Relaxed structures: GaSBr

In GaSBr, every Ga atom was replaced by Al, Sc or In. Each began in the structure of GaSBr, and the atoms and the lattice relaxed within its symmetry.

GaSBr (Pmn21), relaxed in LDA (VASP):
{"group": "Pmn2_1", "cell": {"a": 3.637, "b": 7.524, "c": 5.197}, "sites": [["Br", "2a", 0, 0.3702, 0.7597], ["Ga", "2a", 0, 0.122, 0.0088], ["S", "2a", 0, 0.8623, 0.7791]]}

GaSBr (Pmn21), relaxed in BEEF-vdW (VASP):
{"group": "Pmn2_1", "cell": {"a": 3.773, "b": 8.405, "c": 5.403}, "sites": [["Br", "2a", 0, 0.3529, 0.7832], ["Ga", "2a", 0, 0.1167, 0.0006], ["S", "2a", 0, 0.8833, 0.7638]]}

GaSBr (Pmn21), relaxed in r2SCAN+D4 (VASP):
{"group": "Pmn2_1", "cell": {"a": 3.689, "b": 7.843, "c": 5.277}, "sites": [["Br", "2a", 0, 0.3654, 0.7704], ["Ga", "2a", 0, 0.1224, 0.0058], ["S", "2a", 0, 0.8737, 0.7714]]}

GaSBr (Pmn21), relaxed in optB88-vdW (CP2K):
{"group": "Pmn2_1", "cell": {"a": 3.742, "b": 7.851, "c": 5.306}, "sites": [["Br", "2a", 0, 0.3688, 0.7649], ["Ga", "2a", 0, 0.1228, 0.0054], ["S", "2a", 0, 0.8668, 0.7773]]}

AlSBr (Pmn21), relaxed in r2SCAN+D3(BJ) (our DFT code) (doubtful):
{"group": "Pmn2_1", "cell": {"a": 3.689, "b": 7.934, "c": 5.259}, "sites": [["Al", "2a", 0, 0.1242, 0.0049], ["Br", "2a", 0, 0.3633, 0.7792], ["S", "2a", 0, 0.884, 0.7635]]}

AlSBr (Pmn21), relaxed in rVV10 (our DFT code):
{"group": "Pmn2_1", "cell": {"a": 3.719, "b": 7.849, "c": 5.298}, "sites": [["Al", "2a", 0, 0.1262, 0.006], ["Br", "2a", 0, 0.3694, 0.7747], ["S", "2a", 0, 0.8793, 0.7669]]}

AlSBr (Pmn21), relaxed in LDA (VASP):
{"group": "Pmn2_1", "cell": {"a": 3.642, "b": 7.634, "c": 5.191}, "sites": [["Al", "2a", 0, 0.1263, 0.0067], ["Br", "2a", 0, 0.3707, 0.7684], ["S", "2a", 0, 0.8735, 0.7725]]}

AlSBr (Pmn21), relaxed in BEEF-vdW (VASP):
{"group": "Pmn2_1", "cell": {"a": 3.746, "b": 8.471, "c": 5.357}, "sites": [["Al", "2a", 0, 0.1182, 0.001], ["Br", "2a", 0, 0.3497, 0.7914], ["S", "2a", 0, 0.8942, 0.7552]]}

AlSBr (Pmn21), relaxed in r2SCAN+D4 (VASP):
{"group": "Pmn2_1", "cell": {"a": 3.688, "b": 7.982, "c": 5.26}, "sites": [["Al", "2a", 0, 0.1234, 0.0045], ["Br", "2a", 0, 0.3616, 0.7805], ["S", "2a", 0, 0.8852, 0.7626]]}

AlSBr (Pmn21), relaxed in HSE06+D3 (VASP):
{"group": "Pmn2_1", "cell": {"a": 3.695, "b": 8.232, "c": 5.282}, "sites": [["Al", "2a", 0, 0.1198, 0.0028], ["Br", "2a", 0, 0.3528, 0.7853], ["S", "2a", 0, 0.89, 0.7595]]}

AlSBr (Pmn21), relaxed in optB88-vdW (CP2K):
{"group": "Pmn2_1", "cell": {"a": 3.706, "b": 7.88, "c": 5.263}, "sites": [["Al", "2a", 0, 0.1254, 0.0053], ["Br", "2a", 0, 0.3663, 0.7743], ["S", "2a", 0, 0.8794, 0.768]]}

InSBr (Pmn21), relaxed in r2SCAN+D3(BJ) (our DFT code) (doubtful):
{"group": "Pmn2_1", "cell": {"a": 3.969, "b": 7.953, "c": 5.581}, "sites": [["Br", "2a", 0, 0.3789, 0.7456], ["In", "2a", 0, 0.1334, 0.0153], ["S", "2a", 0, 0.8613, 0.7867]]}

InSBr (Pmn21), relaxed in rVV10 (our DFT code):
{"group": "Pmn2_1", "cell": {"a": 4.013, "b": 7.859, "c": 5.609}, "sites": [["Br", "2a", 0, 0.3835, 0.7348], ["In", "2a", 0, 0.1352, 0.0179], ["S", "2a", 0, 0.8516, 0.7949]]}

InSBr (Pmn21), relaxed in LDA (VASP):
{"group": "Pmn2_1", "cell": {"a": 3.904, "b": 7.604, "c": 5.471}, "sites": [["Br", "2a", 0, 0.3819, 0.7315], ["In", "2a", 0, 0.1329, 0.0191], ["S", "2a", 0, 0.8471, 0.797]]}

InSBr (Pmn21), relaxed in BEEF-vdW (VASP):
{"group": "Pmn2_1", "cell": {"a": 4.059, "b": 8.528, "c": 5.759}, "sites": [["Br", "2a", 0, 0.3664, 0.7617], ["In", "2a", 0, 0.1261, 0.0095], ["S", "2a", 0, 0.8718, 0.7764]]}

InSBr (Pmn21), relaxed in r2SCAN+D4 (VASP):
{"group": "Pmn2_1", "cell": {"a": 3.972, "b": 7.986, "c": 5.586}, "sites": [["Br", "2a", 0, 0.378, 0.7465], ["In", "2a", 0, 0.133, 0.0149], ["S", "2a", 0, 0.8621, 0.7862]]}

InSBr (Pmn21), relaxed in HSE06+D3 (VASP):
{"group": "Pmn2_1", "cell": {"a": 3.98, "b": 8.198, "c": 5.634}, "sites": [["Br", "2a", 0, 0.3699, 0.7536], ["In", "2a", 0, 0.1293, 0.0136], ["S", "2a", 0, 0.8689, 0.7804]]}

InSBr (Pmn21), relaxed in optB88-vdW (CP2K):
{"group": "Pmn2_1", "cell": {"a": 4.008, "b": 7.904, "c": 5.621}, "sites": [["Br", "2a", 0, 0.3803, 0.7359], ["In", "2a", 0, 0.1336, 0.0172], ["S", "2a", 0, 0.8519, 0.7946]]}

AlSBr (Pmn21), held on the lattice of GaSBr, relaxed in r2SCAN+D3(BJ) (our DFT code):
{"group": "Pmn2_1", "cell": {"a": 3.693, "b": 7.863, "c": 5.277}, "sites": [["Al", "2a", 0, 0.1245, 0.0056], ["Br", "2a", 0, 0.365, 0.7789], ["S", "2a", 0, 0.8829, 0.7632]]}

AlSBr (Pmn21), held on the lattice of GaSBr, relaxed in rVV10 (our DFT code):
{"group": "Pmn2_1", "cell": {"a": 3.742, "b": 7.765, "c": 5.334}, "sites": [["Al", "2a", 0, 0.1261, 0.007], ["Br", "2a", 0, 0.3711, 0.7753], ["S", "2a", 0, 0.8783, 0.7652]]}

AlSBr (Pmn21), held on the lattice of GaSBr, relaxed in LDA (VASP):
{"group": "Pmn2_1", "cell": {"a": 3.637, "b": 7.521, "c": 5.197}, "sites": [["Al", "2a", 0, 0.1271, 0.0078], ["Br", "2a", 0, 0.3735, 0.7663], ["S", "2a", 0, 0.8709, 0.7735]]}

AlSBr (Pmn21), held on the lattice of GaSBr, relaxed in BEEF-vdW (VASP):
{"group": "Pmn2_1", "cell": {"a": 3.773, "b": 8.4, "c": 5.405}, "sites": [["Al", "2a", 0, 0.1177, 0.0016], ["Br", "2a", 0, 0.3511, 0.7934], ["S", "2a", 0, 0.8941, 0.7526]]}

AlSBr (Pmn21), held on the lattice of GaSBr, relaxed in r2SCAN+D4 (VASP):
{"group": "Pmn2_1", "cell": {"a": 3.689, "b": 7.842, "c": 5.278}, "sites": [["Al", "2a", 0, 0.1242, 0.0057], ["Br", "2a", 0, 0.365, 0.7788], ["S", "2a", 0, 0.8826, 0.7631]]}

AlSBr (Pmn21), held on the lattice of GaSBr, relaxed in HSE06+D3 (VASP):
{"group": "Pmn2_1", "cell": {"a": 3.707, "b": 8.144, "c": 5.296}, "sites": [["Al", "2a", 0, 0.1202, 0.0035], ["Br", "2a", 0, 0.3551, 0.7851], ["S", "2a", 0, 0.8888, 0.7589]]}

AlSBr (Pmn21), held on the lattice of GaSBr, relaxed in optB88-vdW (CP2K):
{"group": "Pmn2_1", "cell": {"a": 3.742, "b": 7.848, "c": 5.305}, "sites": [["Al", "2a", 0, 0.1246, 0.0061], ["Br", "2a", 0, 0.3665, 0.7764], ["S", "2a", 0, 0.8797, 0.7652]]}
